Relaxed structures from a DFT study of Si on O's site in HfO2 (P21/c)

They can include metastable forms and reference structures, such as a clean host or a free molecule. Learned potentials proposed many of the starting structures, and made any amorphous part.

A periodic cell (Hf24O47Si, charge +1, atomic moments summing to 0.7 μB), relaxed in r2SCAN:
72
Lattice="5.9776 -5.1817 -5.2301 5.9776 5.1817 -5.2301 3.3847 0 10.4407" pbc="T T T"
O 8.485 0.888 -7.04
Hf 10.203 -0.161 -6.709
Hf 7.305 -2.767 -6.345
Hf 7.299 2.38 -6.314
O 9.019 -1.7 -6.045
O 10.664 1.331 -5.308
O 11.261 -1.34 -5.083
O 6.228 -1.241 -5.125
O 6.202 3.925 -5.093
O 8.025 -3.412 -4.408
O 7.978 1.786 -4.38
Hf 9.733 -2.342 -4.128
Hf 9.744 2.801 -4.122
Hf 12.014 0.232 -3.802
Hf 6.86 0.223 -3.707
O 8.585 -0.818 -3.451
O 5.367 -3.802 -2.76
O 10.383 1.325 -2.714
O 5.294 1.438 -2.735
O 5.753 -1.288 -2.51
O 10.891 -1.324 -2.52
O 6.073 4.034 -2.263
O 12.729 0.829 -1.851
O 7.575 0.803 -1.771
O 2.482 0.892 -1.831
Hf 14.452 -0.193 -1.583
Hf 4.168 -0.227 -1.538
Hf 9.347 -0.214 -1.545
Hf 6.383 2.249 -1.064
Si 7.172 5.048 -1.11
Hf 6.356 -2.754 -1.043
O 8.197 -1.849 -0.916
O 8.091 3.482 -0.866
O 3.005 -1.692 -0.8
O 4.847 1.209 -0.114
O 9.983 1.268 -0.124
O 5.341 -1.257 0.071
O 10.492 -1.236 0.087
O 7.193 1.734 0.79
O 12.324 1.703 0.768
O 7.07 -3.241 0.92
Hf 8.893 -2.373 1.046
Hf 8.932 2.798 1.078
Hf 0.934 0.236 1.414
Hf 6.053 0.2 1.481
Hf 11.154 0.216 1.513
O 7.806 -0.778 1.721
O 12.962 -0.854 1.82
O 2.698 -0.758 1.779
O 7.752 4.315 1.751
O 9.538 -3.839 2.439
O 4.47 1.348 2.475
O 9.578 1.348 2.475
O 5.027 -1.39 2.661
O 10.061 -1.327 2.695
O 10.049 3.855 2.701
O 6.727 0.846 3.401
Hf 3.633 -0.161 3.64
Hf 8.47 -0.211 3.663
Hf 5.612 -2.861 4.1
Hf 5.588 2.423 4.091
O 7.319 -1.738 4.363
O 7.314 3.45 4.359
O 9.129 -3.911 5.045
O 4.047 1.282 5.079
O 9.099 1.25 5.076
O 4.501 -1.26 5.29
O 6.311 1.738 5.993
Hf 7.992 2.778 6.224
Hf 8.05 -2.358 6.275
Hf 5.135 0.222 6.727
O 6.848 -0.86 6.993

A periodic cell (Hf24O47Si, charge -1, atomic moments summing to 0.6 μB), relaxed in r2SCAN:
72
Lattice="5.9776 -5.1817 -5.2301 5.9776 5.1817 -5.2301 3.3847 0 10.4407" pbc="T T T"
O 8.486 0.876 -7.068
Hf 10.17 -0.242 -6.746
Hf 7.303 2.364 -6.359
Hf 7.296 -2.791 -6.338
O 9.024 -1.735 -6.025
O 10.732 1.246 -5.323
O 6.226 -1.292 -5.069
O 11.351 -1.246 -5.141
O 6.215 3.941 -5.13
O 8.105 -3.571 -4.53
O 8.004 1.741 -4.486
Hf 9.805 -2.451 -4.106
Hf 9.701 2.76 -4.11
Hf 6.862 0.249 -3.724
Hf 11.937 0.178 -3.711
O 8.599 -0.794 -3.51
O 5.281 1.383 -2.778
O 5.366 -3.843 -2.672
O 10.395 1.277 -2.724
O 10.976 -1.345 -2.543
O 5.71 -1.241 -2.481
O 5.812 3.905 -2.508
Si 8.39 -3.21 -1.92
O 2.475 0.914 -1.872
O 12.762 0.868 -1.853
O 7.66 1.016 -1.946
Hf 9.204 -0.328 -1.55
Hf 14.453 -0.218 -1.57
Hf 4.153 -0.147 -1.523
Hf 11.566 2.281 -1.086
Hf 6.452 2.41 -1.14
Hf 6.184 -2.626 -0.993
O 3 -1.698 -0.819
O 8.166 3.554 -0.803
O 7.672 -0.998 -0.324
O 4.92 1.306 -0.229
O 9.996 1.188 -0.141
O 10.397 -1.346 0.066
O 5.156 -1.199 0.174
O 7.091 -3.477 0.743
O 7.254 1.72 0.723
O 12.325 1.64 0.803
Hf 8.81 -2.414 0.967
Hf 8.922 2.814 1.064
Hf 6.262 0.112 1.396
Hf 0.885 0.215 1.495
Hf 11.083 0.161 1.495
O 12.83 -0.901 1.795
O 7.734 4.306 1.783
O 2.561 -0.92 1.869
O 7.729 -1.109 2.065
O 4.76 1.186 2.323
O 9.525 -3.834 2.44
O 9.56 1.323 2.457
O 4.996 -1.458 2.703
O 10.109 -1.306 2.745
O 10.035 3.854 2.701
O 6.885 0.867 3.376
Hf 3.539 -0.363 3.641
Hf 8.497 -0.278 3.759
Hf 5.593 2.317 4.034
O 7.289 3.462 4.377
O 7.273 -1.732 4.518
O 9.121 -3.924 5.099
O 4.102 1.123 5.077
O 9.131 1.255 5.085
O 4.552 -1.346 5.348
O 6.342 1.695 5.965
Hf 8.007 -2.378 6.335
Hf 8.017 2.812 6.26
Hf 5.141 0.215 6.712
O 6.823 -0.886 7.038

A periodic cell (Hf48O95Si, charge -2), relaxed in r2SCAN:
144
Lattice="-4.249 10.3634 -5.2171 -4.249 -10.3634 -5.2171 -6.8419 0 10.4537" pbc="T T T"
Hf -7.535 0.302 -8.852
O -8.655 -1.296 -7.681
Si -6.163 1.925 -7.084
O -6.823 -4.262 -7.048
Hf -10.271 -0.239 -6.726
Hf -8.024 -2.803 -6.31
Hf -8.347 2.538 -6.231
O -6.332 -1.653 -5.991
O -6.817 4.16 -5.598
O -4.488 -3.945 -5.355
O -4.497 6.401 -5.351
O -4.476 -9.084 -5.295
O -4.314 1.092 -5.267
O -9.751 1.217 -5.295
O -9.134 -1.274 -5.086
O -7.279 -3.461 -4.429
O -7.523 1.771 -4.357
Hf -5.731 2.689 -4.382
O -7.247 6.899 -4.442
Hf -5.586 -7.535 -4.128
Hf -10.719 -2.4 -4.134
Hf -5.581 -2.346 -4.122
Hf -5.538 8.01 -4.135
Hf -8.488 -4.947 -3.705
Hf -3.368 -4.925 -3.727
Hf -8.534 0.192 -3.665
Hf -3.318 0.211 -3.658
Hf -8.285 5.313 -3.749
Hf -3.401 5.353 -3.701
O -6.8 -6.043 -3.421
O -11.881 -0.907 -3.41
O -6.768 -0.852 -3.406
O -6.723 4.128 -3.211
O -4.949 -9.022 -2.659
O -10.057 -3.85 -2.721
O -4.953 -3.805 -2.749
O -10.075 1.307 -2.702
O -4.933 1.373 -2.746
O -4.907 6.542 -2.729
O -4.543 -6.418 -2.491
O -9.579 -1.343 -2.471
O -4.447 -1.301 -2.485
O -9.566 3.806 -2.453
O -4.324 3.936 -2.392
O -2.57 -4.154 -1.941
O -12.808 0.899 -1.893
O -7.66 6.041 -1.85
O -7.757 -4.274 -1.829
O -7.746 0.858 -1.785
O -2.582 0.896 -1.796
Hf -6.082 -5.342 -1.515
Hf -11.142 -0.214 -1.506
Hf -6.017 -0.19 -1.521
Hf -5.97 4.907 -1.484
Hf -8.914 -2.787 -1.063
Hf -3.768 -2.785 -1.11
Hf -8.905 2.371 -1.058
Hf -3.789 2.385 -1.109
Hf -8.879 7.483 -1.116
O -7.225 -6.902 -0.818
O -12.328 -1.702 -0.762
O -7.185 -1.714 -0.796
O -2.068 -1.669 -0.776
O -2.06 3.473 -0.786
O -7.186 8.61 -0.805
O -7.204 3.487 -0.708
O -5.314 -3.892 -0.174
O -10.466 -3.926 -0.108
O -10.423 1.228 -0.126
O -5.34 1.264 -0.123
O -10.461 6.412 -0.127
O -5.329 6.437 -0.11
O -9.988 -6.442 0.12
O -9.989 -1.288 0.118
O -4.865 -1.245 0.117
O -5.078 -6.376 0.199
O -9.988 3.895 0.154
O -4.871 3.91 0.153
O -13.133 1.503 0.576
O -8.194 -8.659 0.787
O -8.119 -3.507 0.785
O -8.096 1.676 0.803
O -3.031 1.715 0.807
O -8.14 6.836 0.777
Hf -6.51 -7.577 1.148
Hf -11.575 -2.397 1.088
Hf -6.375 -2.429 1.083
Hf -6.436 2.808 1.117
Hf -11.604 2.746 1.174
Hf -9.335 -4.969 1.528
Hf -9.233 0.171 1.491
Hf -4.204 0.211 1.517
Hf -9.368 5.358 1.553
O -12.719 4.411 1.744
O -7.547 -0.937 1.825
O -2.49 -0.883 1.814
O -7.669 -6.103 1.85
O -12.743 -0.935 1.909
O -7.631 4.282 1.853
O -10.653 1.246 2.449
O -10.898 -3.873 2.492
O -5.729 -3.913 2.456
O -5.765 1.312 2.492
O -10.887 6.521 2.497
O -10.426 -6.514 2.73
O -10.325 -1.403 2.702
O -5.253 -1.383 2.727
O -5.314 3.846 2.74
O -10.38 3.861 2.754
O -10.402 9.032 2.754
O -8.558 -4.315 3.391
O -3.487 0.848 3.415
O -8.493 0.852 3.437
O -8.566 6.075 3.414
Hf -11.992 -5.402 3.695
Hf -6.852 -5.44 3.717
Hf -11.817 -0.353 3.719
Hf -6.835 -0.259 3.706
Hf -12.123 4.872 3.712
Hf -6.882 4.956 3.706
Hf -9.749 -8.002 4.118
Hf -9.721 -2.852 4.136
Hf -9.76 2.34 4.127
Hf -4.661 2.357 4.126
Hf -9.788 7.52 4.148
O -8.065 -6.893 4.45
O -8.027 -1.735 4.429
O -8.061 3.466 4.438
O -6.221 1.232 5.111
O -5.719 -1.295 5.344
O -10.941 3.852 5.338
O -10.834 -6.459 5.364
O -10.791 -1.352 5.385
O -10.832 9.117 5.366
O -8.994 -3.472 5.98
O -8.969 1.709 6.049
O -9.022 6.86 6.02
Hf -7.289 -2.392 6.321
Hf -7.306 2.804 6.314
Hf -5.096 0.196 6.733
O -8.494 4.299 7.034
O -8.453 -0.896 7.067
O -6.648 1.327 7.732
Hf -7.704 -0.213 8.956

A periodic cell (Hf48O95Si), relaxed in r2SCAN:
144
Lattice="-4.249 10.3634 -5.2171 -4.249 -10.3634 -5.2171 -6.8419 0 10.4537" pbc="T T T"
Hf -7.575 0.164 -8.918
O -8.726 -1.465 -7.774
O -6.867 -4.33 -7.03
Hf -10.182 -0.202 -6.74
Hf -8.129 -2.917 -6.33
Si -7.16 0.01 -6.16
Hf -8.151 2.407 -6.197
O -6.472 -1.631 -6.105
O -6.315 3.333 -6.068
O -4.491 -9.111 -5.342
O -4.509 -3.912 -5.347
O -9.773 1.304 -5.275
O -4.354 1.293 -5.331
O -4.494 6.427 -5.341
O -9.168 -1.339 -5.092
O -7.279 -3.485 -4.455
Hf -5.569 -7.56 -4.132
Hf -10.711 -2.36 -4.116
Hf -5.574 -2.391 -4.127
O -7.505 2.037 -4.128
Hf -5.619 2.788 -4.126
Hf -5.588 7.97 -4.15
Hf -8.467 -4.976 -3.696
Hf -3.357 -4.977 -3.682
Hf -8.435 0.239 -3.735
Hf -3.323 0.232 -3.693
Hf -8.465 5.404 -3.69
Hf -3.355 5.378 -3.713
O -6.688 4.415 -3.476
O -6.754 -6.056 -3.414
O -11.878 -0.864 -3.395
O -6.754 -0.91 -3.403
O -4.938 1.307 -2.751
O -4.915 -8.998 -2.746
O -10.033 -3.848 -2.728
O -4.931 -3.835 -2.734
O -10.067 1.337 -2.683
O -4.938 6.456 -2.733
O -4.454 -6.511 -2.473
O -9.561 -1.334 -2.498
O -4.427 -1.344 -2.515
O -4.444 3.81 -2.509
O -9.543 3.851 -2.492
O -2.633 -4.351 -1.773
O -7.727 -4.297 -1.821
O -7.738 0.81 -1.768
O -12.85 0.856 -1.757
O -2.612 0.86 -1.811
O -7.736 6.033 -1.796
Hf -6.032 -5.396 -1.523
Hf -11.107 -0.213 -1.514
Hf -6.005 -0.228 -1.521
Hf -6.022 4.937 -1.543
Hf -8.897 -2.791 -1.091
Hf -3.791 -2.803 -1.087
Hf -8.89 2.351 -1.111
Hf -3.784 2.366 -1.087
Hf -8.884 7.563 -1.078
O -7.203 -6.88 -0.784
O -12.289 -1.736 -0.794
O -7.166 -1.741 -0.802
O -2.064 -1.732 -0.823
O -7.167 3.427 -0.838
O -2.065 3.451 -0.818
O -7.183 8.65 -0.81
O -10.46 -3.914 -0.115
O -5.359 -3.928 -0.12
O -5.345 1.247 -0.121
O -10.458 1.258 -0.096
O -10.471 6.435 -0.103
O -5.385 6.388 -0.114
O -9.964 -6.423 0.125
O -4.898 -6.423 0.103
O -4.859 -1.259 0.111
O -9.967 -1.25 0.1
O -9.973 3.921 0.121
O -4.859 3.909 0.109
O -8.2 -8.615 0.847
O -13.277 -3.456 0.831
O -8.153 -3.457 0.814
O -3.078 -3.427 0.816
O -8.134 1.728 0.799
O -3.041 1.724 0.801
O -8.168 6.901 0.812
O -13.283 1.73 0.905
Hf -6.463 -7.57 1.126
Hf -11.543 -2.378 1.086
Hf -6.423 -2.385 1.085
Hf -11.545 2.815 1.092
Hf -6.418 2.803 1.082
Hf -9.322 -4.963 1.529
Hf -9.265 0.212 1.483
Hf -4.194 0.213 1.538
Hf -9.327 5.393 1.531
O -7.619 -6.041 1.831
O -7.57 -0.854 1.791
O -2.478 -0.853 1.793
O -12.627 -0.809 1.82
O -12.72 4.321 1.82
O -7.603 4.306 1.8
O -10.906 -3.875 2.504
O -5.787 -3.849 2.5
O -10.841 1.344 2.494
O -5.778 1.336 2.498
O -10.904 6.499 2.512
O -10.287 -1.42 2.676
O -5.291 -1.337 2.733
O -10.412 3.843 2.735
O -5.29 3.846 2.724
O -10.418 9.015 2.739
O -10.407 -6.533 2.751
O -8.581 -4.335 3.437
O -8.59 0.849 3.425
O -3.451 0.875 3.419
O -8.581 6.041 3.424
Hf -11.984 -5.409 3.703
Hf -6.852 -5.407 3.708
Hf -6.856 -0.223 3.707
Hf -11.636 -0.143 3.681
Hf -11.995 4.936 3.715
Hf -6.842 4.981 3.69
Hf -9.733 -2.854 4.141
Hf -4.635 2.365 4.139
Hf -9.758 7.543 4.145
Hf -9.766 -8.001 4.167
Hf -9.691 2.423 4.159
O -8.042 -6.917 4.439
O -8.036 -1.734 4.423
O -8.002 3.477 4.43
O -6.217 1.254 5.106
O -10.86 -1.269 5.318
O -5.735 -1.257 5.349
O -10.857 3.93 5.333
O -10.84 9.094 5.342
O -10.846 -6.431 5.358
O -9.028 -3.469 6.052
O -8.962 1.733 6.055
Hf -7.295 -2.387 6.317
Hf -7.261 2.812 6.329
Hf -5.087 0.214 6.761
O -8.47 -0.875 7.029
O -8.468 4.311 7.028
O -6.644 1.327 7.731
Hf -7.725 -0.222 8.928

A periodic cell (Hf48O95Si, charge +2), relaxed in r2SCAN:
144
Lattice="-4.249 10.3634 -5.2171 -4.249 -10.3634 -5.2171 -6.8419 0 10.4537" pbc="T T T"
Hf -7.521 0.203 -9.056
O -8.957 1.329 -7.89
O -8.406 -1.14 -7.446
O -6.851 -4.301 -7.01
Hf -10.307 -0.194 -6.649
Si -7.412 -0.182 -6.348
Hf -8.104 -2.954 -6.231
Hf -8.125 2.44 -6.171
O -6.303 3.347 -6.074
O -6.409 -1.527 -5.984
O -4.489 1.244 -5.351
O -4.465 -9.11 -5.347
O -4.511 -3.91 -5.329
O -9.783 1.313 -5.255
O -4.502 6.422 -5.33
O -9.194 -1.364 -5.027
O -7.26 -3.486 -4.425
O -7.385 1.901 -4.251
Hf -5.644 7.935 -4.213
Hf -5.543 -7.562 -4.111
Hf -10.737 -2.381 -4.061
Hf -5.543 -2.375 -4.089
Hf -5.579 2.814 -4.116
Hf -8.468 -4.998 -3.662
Hf -3.352 -4.977 -3.674
Hf -8.478 0.225 -3.717
Hf -3.346 0.228 -3.694
Hf -8.488 5.397 -3.671
Hf -3.351 5.4 -3.693
O -6.708 4.395 -3.452
O -6.753 -6.079 -3.397
O -11.883 -0.862 -3.379
O -6.745 -0.856 -3.433
O -10.033 -3.854 -2.704
O -4.931 -3.833 -2.714
O -10.058 1.34 -2.679
O -4.917 1.35 -2.728
O -4.91 6.626 -2.702
O -4.463 -6.505 -2.459
O -9.564 -1.328 -2.467
O -4.442 -1.333 -2.51
O -9.545 3.856 -2.484
O -4.439 3.872 -2.48
O -7.724 -4.302 -1.808
O -2.632 -4.347 -1.774
O -7.735 0.843 -1.786
O -12.86 0.859 -1.755
O -2.612 0.869 -1.812
O -7.729 6.057 -1.799
Hf -6.04 -5.404 -1.507
Hf -11.116 -0.209 -1.498
Hf -6.014 -0.201 -1.52
Hf -6.041 4.937 -1.521
Hf -8.89 -2.792 -1.076
Hf -3.823 -2.817 -1.1
Hf -8.898 2.363 -1.092
Hf -3.772 2.381 -1.068
Hf -8.912 7.556 -1.063
O -7.212 -6.884 -0.768
O -12.3 -1.73 -0.791
O -7.154 -1.73 -0.807
O -2.086 -1.735 -0.835
O -7.167 3.444 -0.818
O -2.051 3.458 -0.78
O -7.206 8.652 -0.766
O -10.461 -3.919 -0.105
O -5.367 -3.938 -0.105
O -5.321 1.244 -0.102
O -10.452 1.263 -0.091
O -10.48 6.437 -0.093
O -5.369 6.369 -0.091
O -9.993 -6.429 0.134
O -4.892 -6.44 0.13
O -9.971 -1.252 0.116
O -4.839 -1.264 0.125
O -9.967 3.927 0.125
O -4.853 3.894 0.133
O -13.271 -3.462 0.826
O -3.082 -3.45 0.794
O -8.155 -3.446 0.822
O -8.126 1.725 0.8
O -2.985 1.681 0.816
O -8.175 6.888 0.819
O -8.214 -8.619 0.853
O -13.241 1.741 0.854
Hf -6.488 -7.564 1.141
Hf -11.527 -2.406 1.072
Hf -6.424 -2.379 1.091
Hf -11.524 2.83 1.089
Hf -6.417 2.803 1.098
Hf -9.327 -4.958 1.536
Hf -9.259 0.216 1.487
Hf -4.189 0.205 1.537
Hf -9.329 5.388 1.541
O -7.626 -6.03 1.833
O -7.568 -0.853 1.799
O -12.63 -0.841 1.803
O -12.718 4.322 1.815
O -7.604 4.304 1.814
O -2.366 -0.87 1.872
O -10.903 -3.86 2.517
O -5.792 -3.842 2.511
O -10.869 1.325 2.496
O -5.757 1.328 2.497
O -10.905 6.499 2.521
O -10.419 -6.519 2.747
O -10.305 -1.389 2.696
O -5.273 -1.332 2.739
O -10.415 3.834 2.738
O -5.296 3.848 2.741
O -10.433 9.019 2.759
O -8.587 -4.333 3.44
O -8.6 0.849 3.428
O -3.464 0.887 3.427
O -8.585 6.043 3.431
Hf -11.682 -0.202 3.621
Hf -11.973 -5.404 3.721
Hf -6.859 -5.394 3.713
Hf -6.861 -0.221 3.713
Hf -11.994 4.942 3.708
Hf -6.863 4.97 3.705
Hf -9.754 -7.97 4.135
Hf -9.759 7.536 4.146
Hf -9.724 -2.851 4.161
Hf -9.731 2.4 4.158
Hf -4.666 2.384 4.16
O -8.031 -6.907 4.429
O -8.03 -1.737 4.427
O -8.037 3.463 4.43
O -6.239 1.257 5.109
O -10.847 -1.276 5.314
O -10.856 3.929 5.348
O -10.835 -6.437 5.37
O -5.738 -1.256 5.359
O -10.869 9.081 5.387
O -9.03 1.737 6.044
O -9.029 -3.465 6.06
Hf -7.299 -2.383 6.328
Hf -7.301 2.811 6.326
Hf -5.102 0.213 6.77
O -8.481 -0.864 7.026
O -8.488 4.316 7.048
O -6.664 1.335 7.727
Hf -7.747 -0.213 8.912

A periodic cell (Hf48O95Si, charge +4), relaxed in r2SCAN:
144
Lattice="-4.249 10.3634 -5.2171 -4.249 -10.3634 -5.2171 -6.8419 0 10.4537" pbc="T T T"
Hf -7.686 0.061 -8.941
O -9.062 1.297 -7.855
O -8.657 -1.329 -7.72
O -6.877 -4.314 -7.038
Hf -10.3 -0.241 -6.735
O -6.23 3.123 -6.532
Hf -8.062 -2.837 -6.293
Hf -8.326 2.442 -6.202
O -6.347 -1.716 -5.996
O -4.464 6.429 -5.359
O -4.369 -9.121 -5.298
O -4.486 -3.943 -5.331
O -9.698 1.239 -5.284
O -4.503 1.174 -5.312
O -9.114 -1.254 -5.114
O -7.288 1.695 -4.558
O -7.298 -3.47 -4.419
O -7.302 6.904 -4.419
Hf -5.606 7.954 -4.156
Hf -5.568 -7.538 -4.132
Hf -5.584 -2.411 -4.093
Hf -10.682 -2.349 -4.118
Hf -5.543 2.715 -4.1
Hf -8.486 -4.969 -3.706
Hf -3.335 -4.968 -3.712
Hf -8.464 0.19 -3.678
Hf -3.329 0.196 -3.672
Hf -8.454 5.397 -3.691
Hf -3.364 5.397 -3.711
O -6.74 4.266 -3.534
O -6.753 -6.044 -3.428
O -6.74 -0.873 -3.414
O -11.867 -0.838 -3.382
O -4.903 -3.852 -2.715
O -10.035 -3.828 -2.725
O -10.034 1.342 -2.689
O -4.911 1.336 -2.714
O -4.931 6.512 -2.744
O -4.472 -6.517 -2.498
O -9.545 -1.309 -2.493
O -4.431 -1.336 -2.487
O -9.551 3.849 -2.529
O -4.431 3.83 -2.522
O -2.62 -4.417 -1.762
O -7.742 -4.298 -1.809
O -7.683 0.895 -1.847
O -2.596 0.866 -1.801
O -7.716 6.036 -1.828
O -12.865 0.89 -1.691
Hf -5.991 4.962 -1.553
Hf -6.059 -5.364 -1.541
Hf -11.129 -0.185 -1.505
Hf -5.987 -0.228 -1.514
Hf -8.901 -2.783 -1.088
Hf -3.784 -2.821 -1.09
Hf -8.85 2.384 -1.127
Hf -3.764 2.379 -1.071
Hf -8.896 7.569 -1.094
O -7.144 3.45 -0.852
O -7.167 -6.924 -0.8
O -2.052 -1.755 -0.84
O -12.303 -1.687 -0.764
O -7.178 -1.709 -0.806
O -2.029 3.451 -0.798
O -7.18 8.637 -0.805
O -10.475 -3.893 -0.11
O -5.358 -3.936 -0.112
O -10.471 1.307 -0.052
O -5.323 1.251 -0.108
O -5.365 6.428 -0.128
O -9.886 4.013 0.029
O -9.988 -6.414 0.113
O -4.891 -6.442 0.113
O -4.851 -1.272 0.115
O -9.987 -1.229 0.115
O -4.851 3.923 0.097
O -13.273 -3.445 0.826
O -8.16 -3.435 0.809
O -8.143 1.737 0.78
O -2.996 1.703 0.812
O -8.143 6.951 0.799
O -8.214 -8.614 0.852
Hf -11.37 2.989 0.937
Hf -6.517 -7.556 1.136
Hf -11.554 -2.376 1.084
Hf -6.42 -2.383 1.07
Hf -6.416 2.815 1.073
O -13.284 1.897 1.29
Hf -9.341 -4.932 1.51
Hf -9.247 0.192 1.489
Hf -4.219 0.216 1.522
Hf -9.255 5.449 1.517
O -12.603 4.447 1.69
O -7.628 -6.016 1.798
O -2.478 -0.87 1.799
O -7.589 -0.835 1.771
O -7.571 4.338 1.782
O -12.742 -0.839 1.886
O -10.899 -3.831 2.507
O -5.78 -3.843 2.491
O -5.794 1.343 2.495
O -10.878 6.531 2.505
O -11.195 1.52 2.63
O -10.424 -6.503 2.723
O -10.386 -1.324 2.731
O -5.32 -1.322 2.729
O -10.323 3.876 2.665
O -5.288 3.851 2.723
O -10.407 9.037 2.737
Si -12.858 1.809 2.917
O -8.581 -4.319 3.419
O -8.704 0.874 3.374
O -3.481 0.871 3.419
O -8.558 6.08 3.409
Hf -6.839 -5.339 3.645
Hf -11.909 5.051 3.605
Hf -12.002 -5.372 3.697
Hf -6.87 -0.193 3.7
Hf -6.844 4.986 3.689
Hf -11.866 -0.433 3.815
Hf -9.807 -7.916 4.09
Hf -4.663 2.383 4.133
Hf -9.733 7.562 4.14
Hf -9.72 -2.846 4.16
Hf -9.734 2.423 4.19
O -8.028 -6.911 4.395
O -8.042 -1.702 4.407
O -8.053 3.489 4.419
O -6.212 -3.888 5.099
O -6.255 1.274 5.101
O -10.811 -6.449 5.349
O -5.728 -1.224 5.331
O -10.986 3.896 5.281
O -10.867 9.081 5.332
O -10.814 -1.329 5.386
O -9.045 1.753 6.04
O -9.018 -3.433 6.054
Hf -7.283 -2.357 6.294
Hf -7.298 2.824 6.307
Hf -5.099 0.213 6.771
O -8.447 -0.844 7.024
O -8.493 4.321 7.021
O -6.655 1.362 7.734
Hf -7.73 -0.22 8.913

A periodic cell (Hf48O95Si, charge -1, atomic moments summing to 0.6 μB), relaxed in r2SCAN:
144
Lattice="-4.249 10.3634 -5.2171 -4.249 -10.3634 -5.2171 -6.8419 0 10.4537" pbc="T T T"
Hf -7.561 0.181 -8.899
O -8.696 -1.425 -7.751
O -6.909 -4.441 -6.999
Hf -10.175 -0.189 -6.726
Hf -7.994 -2.863 -6.319
O -6.127 -2.018 -6.154
Si -7.171 0.306 -6.207
Hf -8.238 2.529 -6.234
O -6.367 3.427 -6.035
O -4.487 -9.123 -5.336
O -4.443 -3.99 -5.318
O -9.801 1.335 -5.284
O -4.394 1.258 -5.329
O -4.493 6.421 -5.336
O -9.174 -1.324 -5.092
O -7.3 -3.464 -4.406
Hf -5.567 -2.405 -4.165
Hf -5.591 -7.553 -4.143
Hf -10.697 -2.366 -4.125
O -7.508 2.034 -4.143
Hf -5.641 2.796 -4.133
Hf -5.571 7.977 -4.129
Hf -8.41 0.226 -3.774
Hf -8.491 -4.969 -3.706
Hf -3.352 -4.978 -3.688
Hf -3.33 0.22 -3.686
Hf -8.462 5.428 -3.673
Hf -3.361 5.359 -3.704
O -6.695 4.423 -3.453
O -6.775 -6.043 -3.423
O -11.872 -0.866 -3.398
O -6.74 -0.925 -3.403
O -4.963 -8.97 -2.753
O -10.053 -3.855 -2.724
O -4.927 -3.834 -2.731
O -10.059 1.329 -2.687
O -4.94 1.31 -2.746
O -4.91 6.485 -2.728
O -4.484 -6.454 -2.5
O -9.555 -1.343 -2.501
O -4.411 -1.334 -2.502
O -9.545 3.849 -2.47
O -4.455 3.806 -2.512
O -7.753 -4.294 -1.813
O -2.62 -4.326 -1.787
O -12.844 0.847 -1.757
O -7.729 0.81 -1.785
O -2.611 0.854 -1.802
O -7.727 6.046 -1.78
Hf -6.061 -5.351 -1.525
Hf -11.101 -0.22 -1.519
Hf -6.006 -0.238 -1.528
Hf -5.998 4.964 -1.532
Hf -8.911 -2.787 -1.086
Hf -3.785 -2.795 -1.092
Hf -8.878 2.341 -1.112
Hf -3.796 2.356 -1.097
Hf -8.883 7.567 -1.067
O -7.205 -6.874 -0.791
O -12.28 -1.754 -0.797
O -7.177 -1.739 -0.795
O -2.056 -1.729 -0.809
O -7.165 3.439 -0.834
O -2.059 3.418 -0.832
O -7.189 8.661 -0.804
O -10.465 -3.923 -0.108
O -5.362 -3.892 -0.124
O -5.354 1.246 -0.123
O -10.456 1.252 -0.095
O -10.464 6.429 -0.098
O -5.351 6.41 -0.118
O -9.974 -6.429 0.124
O -9.97 -1.254 0.099
O -4.862 -1.252 0.117
O -9.974 3.914 0.135
O -4.863 3.91 0.107
O -4.955 -6.354 0.151
O -8.156 -3.463 0.818
O -3.069 -3.421 0.82
O -8.138 1.717 0.799
O -3.059 1.725 0.8
O -8.164 6.897 0.819
O -8.209 -8.607 0.853
O -13.282 -3.46 0.854
O -13.274 1.725 0.889
Hf -6.466 -7.568 1.141
Hf -11.545 -2.39 1.097
Hf -6.429 -2.38 1.087
Hf -11.538 2.793 1.107
Hf -6.425 2.797 1.077
Hf -9.327 -4.971 1.534
Hf -9.29 0.204 1.501
Hf -4.194 0.21 1.541
Hf -9.328 5.388 1.536
O -7.626 -6.045 1.842
O -7.577 -0.856 1.795
O -2.47 -0.852 1.806
O -12.625 -0.815 1.797
O -12.72 4.306 1.824
O -7.606 4.301 1.802
O -10.911 -3.899 2.513
O -5.787 -3.846 2.507
O -10.857 1.302 2.51
O -5.779 1.331 2.495
O -10.895 6.498 2.515
O -10.404 -6.546 2.747
O -10.276 -1.452 2.667
O -5.292 -1.339 2.734
O -10.415 3.824 2.741
O -5.298 3.841 2.724
O -10.408 9.011 2.75
O -8.577 -4.343 3.438
O -8.582 0.845 3.425
O -3.46 0.871 3.425
O -8.59 6.026 3.438
Hf -11.978 -5.429 3.706
Hf -6.852 -5.416 3.721
Hf -11.701 -0.265 3.72
Hf -6.858 -0.228 3.706
Hf -11.997 4.939 3.719
Hf -6.855 4.964 3.697
Hf -4.633 2.364 4.138
Hf -9.765 -8.008 4.17
Hf -9.729 -2.867 4.151
Hf -9.725 2.381 4.158
Hf -9.757 7.541 4.157
O -8.038 -6.925 4.445
O -8.02 -1.748 4.42
O -8.018 3.453 4.421
O -6.217 1.247 5.105
O -10.865 3.913 5.334
O -10.841 -6.469 5.357
O -10.775 -1.282 5.35
O -5.728 -1.259 5.355
O -10.832 9.089 5.355
O -8.999 -3.477 6.056
O -8.976 1.719 6.051
Hf -7.291 -2.386 6.324
Hf -7.271 2.798 6.319
Hf -5.082 0.211 6.764
O -8.456 -0.872 7.037
O -8.461 4.301 7.015
O -6.644 1.319 7.731
Hf -7.721 -0.226 8.938
